Computed properties of RhAgCu (P3m1)

This crystal was modelled from CoAgCu (P3m1; itself made from Cu by substitution) by replacing Co by Rh.

We optimised the atoms and lattice with plane-wave PBEsol, keeping the symmetry. For comparison we relaxed it with the machine-learned potential PET-OMat-S.

Computing times, on virtual CPUs of a shared Intel Xeon (Granite Rapids) server
Method | k-points | One run
PBEsol | 15×15×6 | 46 s on 1 CPU
r2SCAN | 15×15×6 | 52 s on 1 CPU
PET-OMat-S | n/a | under 1 s on 1 CPU
One run is the wall time to compute the 3-atom cell from scratch, at fixed geometry with those k-points, plus any analysis of its bands, orbitals and charges, which differs between methods.

The density of states is a broadened average over interpolated bands, and can be 20% or more from the value at the Fermi level itself. In a related crystal, the mean Fermi velocity still moved on a denser k-mesh. The Fermi velocity is from interpolated bands, which at times puts it 10 to 20% too low.

The crystal is trigonal (P3m1). Its primitive cell in extended XYZ format, in Å:
3
Lattice="2.701 0 0 -1.3505 -2.3391 0 0 0 -6.5921" pbc="T T T"
Rh 1.351 -0.78 -4.495
Cu 0 0 -6.547
Ag 0 -1.559 -2.142

Property | Method and value
Formation energy (eV/atom) | PBEsol gives 0.146, PET-OMat-S gives 0.138
Volume per atom (Å³) | PBEsol gives 13.88, PET-OMat-S gives 14.58
Bulk modulus (GPa) | PET-OMat-S gives 147
Density of states at E_F (states/eV per atom) | PBEsol gives 0.88
Mean Fermi velocity (10⁵ m/s) | PBEsol gives 3.5

It has no band gap in PBEsol, and the states at the Fermi level are mainly Rh d.

At 0 K, PET-OMat-S finds no imaginary vibration in a supercell of 48 atoms. In PBEsol it is unstable against its elements.